TiNi2Cu (Fm-3m)

TiNi2Cu was modelled from TiNi2Al (Fm-3m) by replacing Al by Au, then replacing Au by Cu.

The geometry is from PBEsol (VASP, 500 eV cutoff) under symmetry constraints. Values from the machine-learned potential PET-OMat-S follow a separate relaxation.

Computing times, on virtual CPUs of a shared server
Method | k-points | One run
PBEsol (VASP) | 10×10×10 | 84 s on 1 CPU
r2SCAN (VASP) | 10×10×10 | 11 min on 1 CPU
PET-OMat-S | n/a | under 1 s on 1 CPU
One run is the wall time to compute the 4-atom cell from scratch, at fixed geometry with those k-points, plus any analysis of its bands, orbitals and charges, which differs between methods.

A machine-learned potential finds that this structure, once disturbed, distorts and gains at least 58 meV per atom. The density of states is a broadened average over interpolated bands, and can be 20% or more from the value at the Fermi level itself. The properties listed below are for a state with no moment on Ni. The Fermi velocity is from interpolated bands, which at times puts it 10 to 20% too low.

{"space_group": "Fm-3m (No. 225)", "abc_angstrom": [5.729, 5.729, 5.729], "angles": [90, 90, 90], "sites": [["Cu", "4a", 0, 0, 0], ["Ti", "4b", 0, 0, 0.5], ["Ni", "8c", 0.25, 0.25, 0.25]]}

At 0 K, PBEsol finds no imaginary vibration at the zone centre, though PET-OMat-S finds it unstable against strain.

Property | PBEsol | PET-OMat-S
Formation energy (eV/atom) | −0.300 | −0.290
Volume per atom (Å³) | 11.75 | 12.16
Density of states at E_F (states/eV per atom) | 0.92 | n/a
Highest phonon at Γ (cm⁻¹) | 266 | 253
Mean Fermi velocity (10⁵ m/s) | 3.3 | n/a

It has no band gap in PBEsol, and the states at the Fermi level are mainly Ni d and Ti d. The force field EAM disagrees on the volume per atom, giving 13.08 Å³.

A sample of this composition has been made, with a cell that fits Pmmn (quoted by Jin et al., 2018).